Relaxed structures: YSi2NbO8

In YSi2NbO8, one O atom in 16 (site 1 of 2) was replaced by N, F or P. All runs used one cell of 24 atoms, in which the atoms and the lattice relaxed.

N substituting for O (site 1 of 2) in YSi2NbO8 (I-4), 1 in 16, spin-polarized, relaxed in PBEsol (VASP):
24
Lattice="-2.3767 2.4074 5.3372 2.3303 -2.3503 5.2912 4.7368 4.7875 0.0048" pbc="T T T"
Y 2.389 2.419 0.013
O 1.26 1.531 1.913
O 3.476 3.231 1.919
Si 0.024 2.327 2.692
Si 4.721 2.414 2.656
O -0.82 1.106 3.422
O 3.892 1.153 3.379
N 0.854 3.685 3.407
O 5.525 3.684 3.381
O 1.624 1.219 4.41
O 2.977 3.641 4.419
Si 2.337 -2.329 5.288
Si 2.31 2.414 5.323
Y 4.701 4.809 5.319
O -1.154 1.72 6.216
O 3.548 1.76 6.192
O 1.119 3.098 6.241
O 5.869 3.144 6.198
O 3.579 4.014 7.223
O 1.115 0.844 7.254
Nb 4.691 2.458 7.942
Nb -0.013 2.399 7.98
O 0.637 1.317 9.745
O 4 3.67 9.73

F substituting for O (site 1 of 2) in YSi2NbO8 (I-4), 1 in 16, spin-polarized, relaxed in PBEsol (VASP):
24
Lattice="-2.4458 2.3548 5.3086 2.3109 -2.3866 5.2621 4.8573 4.8419 -0.0748" pbc="T T T"
Y 2.447 2.472 0.025
O 1.285 1.687 1.95
O 3.567 3.315 1.867
Si 4.814 2.461 2.62
Nb 2.301 4.735 2.664
O -0.943 0.983 3.375
O 3.991 1.241 3.392
O 5.621 3.689 3.385
F 0.726 3.819 3.394
O 1.696 1.112 4.441
O 2.944 3.631 4.367
Y 4.724 4.835 5.18
Si 2.329 2.383 5.286
O 6.191 3.304 6.086
O -1.176 1.733 6.186
O 3.649 1.817 6.155
O 1.125 3.073 6.191
O 1.083 0.76 7.12
O 3.621 4.025 7.149
Si 1.995 -0.545 7.401
Nb -0.02 2.373 7.961
O 0.68 1.219 9.618
O 4.031 3.604 9.679
Si -0.013 -0.005 10.461

P substituting for O (site 1 of 2) in YSi2NbO8 (I-4), 1 in 16, spin-polarized, relaxed in PBEsol (VASP):
24
Lattice="-2.4895 2.7533 5.821 2.181 -2.1573 5.4215 4.7857 5.0316 0.1221" pbc="T T T"
Y 2.392 2.592 0.161
O 1.291 1.55 2.069
O 3.578 3.351 2.163
Nb 2.43 4.759 2.941
O 5.686 4.063 3.16
O 3.844 1.298 3.546
O 3.747 6.124 3.748
P 0.71 3.424 3.963
O 2.734 -0.582 4.552
O 1.424 2.084 4.881
O 3.053 4.102 4.967
Si 2.094 -1.884 5.35
Y -0.26 0.506 5.652
Si 2.324 3.008 5.97
O -1.336 2.191 6.339
O 1.202 -1.078 6.541
O 3.479 2.076 6.626
O 1.097 3.64 6.859
O 0.849 1.193 7.532
O 3.489 4.427 7.789
Si 1.877 -0.1 7.932
Nb -0.04 2.806 8.407
Si 2.446 5.267 8.81
O 3.322 4.929 10.476
